Tetragonal Ta2RhCu from first principles

This crystal was built from Ta2RhCo (P4/mmm) by replacing Co by Cu.

Method
We optimised the atoms and lattice with plane-wave PBEsol, keeping the symmetry. For comparison we relaxed it with the hybrid HSE06.

Computing times, on virtual CPUs of a shared AMD EPYC server
Method | k-points | One run
PBEsol | 13×13×5 | 18 s on 1 CPU
r2SCAN | 13×13×5 | 25 s on 1 CPU
HSE06 | 11×11×4 | 34 s on 4 CPUs
One run is the wall time to compute the 4-atom cell from scratch, at fixed geometry with those k-points, plus any analysis of its bands, orbitals and charges, which differs between methods.

PBEsol: This metal's shear constants change too much with the k-mesh or smearing to give. The plasma energy is the unscreened one, from the bands' slopes on the Fermi surface, which was sampled on a fine grid of its own, and not on the k-mesh. It is not the plasmon's energy, which is shifted by transitions between bands. Among metals that have been measured, Drude fits to optical data mostly come within 10% of such values for simple and noble metals. They are up to about 40% lower for transition metals and their compounds, and lower still for strongly correlated ones. The mean over directions is a root mean square. Spin-orbit coupling can matter with Ta: in tests on metals with 5d elements, it lowered the plasma energy by 5% typically and 17% at most. The resistivity is only the part that phonons cause in a perfect, ordered crystal, by the Boltzmann equation with harmonic phonons and no thermal expansion. In tests, half of 74 compounds measured 1.1 to 2 times r2SCAN's value, or 1.2 to 2.1 times PBEsol's, in part from their defects. A quarter measured more, carbides often several times as much, and a few about a third less than was computed. Spin-orbit coupling is left out, and can matter with Ta: in tests with Ta, W, Re, Ir and Pt, leaving it out put the resistivity 4 to 36% low. With a mean free path under about 3 nm a real metal's resistivity begins to saturate. That is left out, and may be why PBEsol puts titanium's and vanadium's about 25% high. The mean over directions is the inverse of the mean conductivity, and is near a polycrystal's value. HSE06 tends to make a metal's bands too wide and its moments too large, so a GGA is often nearer to measurement.

Structure
The crystal is tetragonal (P4/mmm). Its primitive cell in fractional coordinates:
a, b, c = 2.813, 2.813, 7.581 Å; α, β, γ = 90°, 90°, 90°
Cu 0.5 0.5 0
Rh 0.5 0.5 0.5
Ta 0 0 0.2483
Ta 0 0 0.7517

Stability
At 0 K, PBEsol finds no imaginary vibration in a supercell of 200 atoms, though r2SCAN in a DFT program finds an imaginary vibration in a supercell of 576 atoms, which may only come from too few k-points.

Properties
Property | Method and value
Formation energy (eV/atom) | PBEsol gives −0.144, HSE06 gives −0.165
Volume per atom (Å³) | PBEsol gives 15.00, HSE06 gives 15.30
Resistivity from phonons at 300 K (mean over directions), in μΩ cm | PBEsol gives 28.6
Drude plasma energy (mean over directions), in eV | PBEsol gives 6.29

It has no band gap in PBEsol. It has none in HSE06 either.